Relaxed structures: Ti3TaC2

One point defect at a time was put into Ti3TaC2: C vacancy (next to 2 Ta and 4 Ti); Ti vacancy; Xe interstitial. The perfect cell has 24 atoms. Its lattice was held, and the atoms relaxed.

A neutral C vacancy (next to 2 Ta and 4 Ti) in Ti3TaC2 (R-3m), 24-atom cell, relaxed in r2SCAN:
{"group": "C2/m", "cell": {"a": 10.723, "b": 6.191, "c": 10.305, "beta": 110.29}, "sites": [["C", "2a", 0, 0, 0], ["C", "2b", 0, 0.5, 0], ["C", "2d", 0, 0.5, 0.5], ["C", "4e", 0.25, 0.25, 0], ["C", "4f", 0.25, 0.25, 0.5], ["Ta", "4i", 0.1235, 0, 0.3794], ["Ta", "4i", 0.1277, 0.5, 0.8824], ["Ti", "4i", 0.1232, 0, 0.8746], ["Ti", "4i", 0.1259, 0.5, 0.3843], ["Ti", "8j", 0.1223, 0.2448, 0.1192], ["Ti", "8j", 0.1227, 0.2529, 0.6239]]}

A neutral C vacancy (next to 2 Ta and 4 Ti) in Ti3TaC2 (R-3m), 24-atom cell, relaxed in PBEsol:
{"group": "C2/m", "cell": {"a": 10.642, "b": 6.144, "c": 10.216, "beta": 110.32}, "sites": [["C", "2a", 0, 0, 0], ["C", "2b", 0, 0.5, 0], ["C", "2d", 0, 0.5, 0.5], ["C", "4e", 0.25, 0.25, 0], ["C", "4f", 0.25, 0.25, 0.5], ["Ta", "4i", 0.1236, 0, 0.3766], ["Ta", "4i", 0.1268, 0.5, 0.8802], ["Ti", "4i", 0.124, 0, 0.8756], ["Ti", "4i", 0.1266, 0.5, 0.384], ["Ti", "8j", 0.1225, 0.2462, 0.1194], ["Ti", "8j", 0.1232, 0.2523, 0.6233]]}

A neutral Ti vacancy in Ti3TaC2 (R-3m), 24-atom cell, relaxed in r2SCAN:
23
Lattice="-6.1908 0 0 3.0954 5.3614 0 3.0954 1.7871 -9.6651" pbc="T T T"
C 1.557 4.476 -9.654
C 3.093 7.136 -9.654
Ta -0.003 3.576 -8.521
Ti 3.115 3.551 -8.521
Ti 4.673 6.249 -8.521
Ti 1.529 6.266 -8.489
Ti -1.523 4.454 -6.064
Ta -3.159 1.824 -5.931
Ti 0.056 1.853 -5.913
Ti 1.519 4.386 -5.913
C -1.556 0.898 -4.841
C -3.061 3.603 -4.826
C -0.066 3.612 -4.816
C -1.555 6.211 -4.826
Ti -1.543 2.696 -3.691
Ti -0.01 5.349 -3.691
Ta 3.093 5.363 -3.695
Ti -4.654 0.868 -1.17
Ti -1.526 0.881 -1.155
Ti -3.078 3.596 -1.17
Ta -0.007 3.578 -1.162
C 1.559 2.674 -0.08
C -3.081 5.353 -0.001

A neutral Ti vacancy in Ti3TaC2 (R-3m), 24-atom cell, relaxed in PBEsol:
23
Lattice="-6.144 0 0 3.072 5.3208 0 3.072 1.7736 -9.5809" pbc="T T T"
Ta 0.002 3.546 -8.43
Ti 3.09 3.531 -8.444
Ti 1.527 6.213 -8.42
Ti 4.631 6.2 -8.444
Ti -1.521 4.425 -6.006
Ta -3.134 1.81 -5.901
Ti 0.05 1.831 -5.87
Ti 1.511 4.362 -5.87
C -1.546 0.892 -4.802
C -3.047 3.57 -4.774
C -0.06 3.582 -4.771
C -1.543 6.174 -4.774
Ti -1.534 2.671 -3.654
Ti -0.008 5.314 -3.654
Ta 3.066 5.325 -3.641
Ti -4.615 0.866 -1.163
Ta 0.001 3.546 -1.175
Ti -3.058 3.564 -1.163
Ti -1.514 0.874 -1.14
C -4.595 2.653 -0.066
C -1.525 2.668 0.001
C -3.056 5.312 0
C -0.001 5.308 0.001

A neutral Xe interstitial in Ti3TaC2 (R-3m), 24-atom cell, relaxed in r2SCAN:
{"group": "R-3m", "cell": {"a": 6.191, "c": 28.995}, "sites": [["C", "6c", 0, 0, 0.2624], ["C", "18h", 0.0007, 0.5003, 0.7474], ["Ta", "6c", 0, 0, 0.1208], ["Ta", "6c", 0, 0, 0.3739], ["Ti", "18h", 0.0101, 0.5051, 0.6273], ["Ti", "18h", 0.0369, 0.5185, 0.8856], ["Xe", "3b", 0, 0, 0.5]]}

A neutral Xe interstitial in Ti3TaC2 (R-3m), 24-atom cell, relaxed in PBEsol:
{"group": "R-3m", "cell": {"a": 6.144, "c": 28.743}, "sites": [["C", "6c", 0, 0, 0.2376], ["C", "18h", 0.0011, 0.5005, 0.2472], ["Ta", "6c", 0, 0, 0.1268], ["Ta", "6c", 0, 0, 0.3786], ["Ti", "18h", 0.0105, 0.5053, 0.1274], ["Ti", "18h", 0.0355, 0.5177, 0.3855], ["Xe", "3a", 0, 0, 0]]}
